Relaxed structures: CaMg2AsSb

In CaMg2AsSb, every Mg atom was replaced by Cu or Cd. Each began in the structure of CaMg2AsSb, and the atoms and the lattice relaxed within its symmetry.

CaMg2AsSb (P3m1), relaxed in PBEsol (VASP):
{"group": "P3m1", "cell": {"a": 4.491, "c": 7.262}, "sites": [["As", "1c", "2/3", "1/3", 0.2352], ["Ca", "1a", 0, 0, 0.0004], ["Mg", "1b", "1/3", "2/3", 0.3438], ["Mg", "1c", "2/3", "1/3", 0.6076], ["Sb", "1b", "1/3", "2/3", 0.7477]]}

CaMg2AsSb (P3m1), relaxed in optPBE-vdW (VASP):
{"group": "P3m1", "cell": {"a": 4.535, "c": 7.385}, "sites": [["As", "1c", "2/3", "1/3", 0.2376], ["Ca", "1a", 0, 0, 0], ["Mg", "1b", "1/3", "2/3", 0.3451], ["Mg", "1c", "2/3", "1/3", 0.6069], ["Sb", "1b", "1/3", "2/3", 0.7451]]}

CaCu2AsSb (P3m1), relaxed in optPBE-vdW (VASP):
{"group": "P3m1", "cell": {"a": 4.085, "c": 7.59}, "sites": [["As", "1c", "2/3", "1/3", 0.2544], ["Ca", "1a", 0, 0, 0.0251], ["Cu", "1b", "1/3", "2/3", 0.3661], ["Cu", "1c", "2/3", "1/3", 0.5679], ["Sb", "1b", "1/3", "2/3", 0.7212]]}

CaCd2AsSb (P3m1), relaxed in optPBE-vdW (VASP):
{"group": "P3m1", "cell": {"a": 4.605, "c": 7.463}, "sites": [["As", "1c", "2/3", "1/3", 0.2199], ["Ca", "1a", 0, 0, 0.0047], ["Cd", "1b", "1/3", "2/3", 0.3476], ["Cd", "1c", "2/3", "1/3", 0.6074], ["Sb", "1b", "1/3", "2/3", 0.7553]]}

CaCd2AsSb (P3m1), relaxed in r2SCAN (VASP):
{"group": "P3m1", "cell": {"a": 4.551, "c": 7.43}, "sites": [["As", "1c", "2/3", "1/3", 0.2255], ["Ca", "1a", 0, 0, 0.0038], ["Cd", "1b", "1/3", "2/3", 0.3475], ["Cd", "1c", "2/3", "1/3", 0.6074], ["Sb", "1b", "1/3", "2/3", 0.7507]]}

CaCd2AsSb (P3m1), relaxed in r2SCANh (VASP):
{"group": "P3m1", "cell": {"a": 4.537, "c": 7.415}, "sites": [["As", "1c", "2/3", "1/3", 0.2253], ["Ca", "1a", 0, 0, 0.0025], ["Cd", "1b", "1/3", "2/3", 0.3481], ["Cd", "1c", "2/3", "1/3", 0.6084], ["Sb", "1b", "1/3", "2/3", 0.7506]]}

CaCd2AsSb (P3m1), held on the lattice of CaMg2AsSb, relaxed in PBEsol (VASP):
{"group": "P3m1", "cell": {"a": 4.492, "c": 7.26}, "sites": [["As", "1c", "2/3", "1/3", 0.221], ["Ca", "1a", 0, 0, 0.0047], ["Cd", "1b", "1/3", "2/3", 0.3472], ["Cd", "1c", "2/3", "1/3", 0.6068], ["Sb", "1b", "1/3", "2/3", 0.7551]]}

CaCd2AsSb (P3m1), held on the lattice of CaMg2AsSb, relaxed in optPBE-vdW (VASP):
{"group": "P3m1", "cell": {"a": 4.535, "c": 7.384}, "sites": [["As", "1c", "2/3", "1/3", 0.2177], ["Ca", "1a", 0, 0, 0.0049], ["Cd", "1b", "1/3", "2/3", 0.3485], ["Cd", "1c", "2/3", "1/3", 0.6061], ["Sb", "1b", "1/3", "2/3", 0.7577]]}

CaCd2AsSb (P3m1), held on the lattice of CaMg2AsSb, relaxed in r2SCAN (VASP):
{"group": "P3m1", "cell": {"a": 4.506, "c": 7.357}, "sites": [["As", "1c", "2/3", "1/3", 0.2235], ["Ca", "1a", 0, 0, 0.004], ["Cd", "1b", "1/3", "2/3", 0.3478], ["Cd", "1c", "2/3", "1/3", 0.6067], ["Sb", "1b", "1/3", "2/3", 0.7528]]}
